Computed properties of Bi2S2BrI (Pmm2)

Bi2S2BrI was built from Sc2S2BrI (Pmm2) by replacing Sc by Lu, then replacing Lu by Bi.

We optimised the atoms and lattice with plane-wave HSE06+D3 in VASP, keeping the symmetry. We then ran the hybrid DSH+SOC (our DFT code) on the result. For comparison we relaxed it with r2SCAN+D3(BJ) (our DFT code) and the machine-learned potential MACE-MPA-0+D3(BJ).

Computing times, on virtual CPUs of a shared AMD EPYC server
Method | k-points | One run
HSE06+D3 (VASP) | 3×3×2 | not given
r2SCAN+D3(BJ) (our DFT code) | 6×5×3 | 51 s on 1 CPU
r2SCAN+D4 (our DFT code) | 6×5×3 | 37 s on 1 CPU
DSH+SOC (our DFT code) | 4×3×2 | 5.2 min on 2 CPUs
MACE-MPA-0+D3(BJ) | n/a | under 1 s on 1 CPU
One run is the wall time to compute the 6-atom cell from scratch, at fixed geometry with those k-points, plus any analysis of its bands, orbitals and charges, which differs between methods. One run of DSH+SOC (our DFT code) leaves out the run for its permittivity. Semilocal runs correct the energies, forces and stresses of HSE06+D3 (VASP) for a coarse k-mesh, and a single run's time leaves them out.

The formation energy's elemental references include the Br2 molecule, the I2 molecule and the S8 molecule. HSE06+D3 (VASP): In tests on layered crystals, this functional mostly had a layer's own lattice within 1%, but put the layers 2 to 3% too far apart. DSH is the doubly screened hybrid on PBE, with full exact exchange at short range, a share 1/ε∞ at long range, and a range that follows from the valence electrons' density. By the cell's electronic permittivity in r2SCAN, 1/ε∞ is 12.2%. The HSE06+D3 k-mesh is coarse, which can put its gap about 0.1 eV off.

Property | HSE06+D3 | r2SCAN+D3(BJ) | DSH+SOC | MACE-MPA-0+D3(BJ)
Band gap (eV) | 2.02 | 1.64 | 1.36 | n/a
Formation energy (eV/atom) | n/a | −0.672 | n/a | −0.685
Volume per atom (Å³) | 33.94 | 32.96 | n/a | 32.39
Harmonic-mean electron mass (m_e) | n/a | 0.199 | n/a | n/a
Highest TO phonon at Γ (cm⁻¹) | 230 | 220 | n/a | 222

A sample of this composition has been made, with a cell that fits Pnma (Schultz et al., 2014).

At 0 K, HSE06+D3 finds it unstable, with imaginary vibration at the zone centre (down to 36i cm⁻¹), though rVV10 in the program VASP finds no imaginary vibration at the zone centre.

The crystal is orthorhombic (Pmm2). Its primitive cell in fractional coordinates:
a, b, c = 4.17, 5.509, 8.864 Å; α, β, γ = 90°, 90°, 90°
S 0 0.5 0.0373
S 0.5 0 0.1953
Bi 0 0 0.9854
Bi 0.5 0.5 0.2482
Br 0.5 0 0.7572
I 0 0.5 0.5028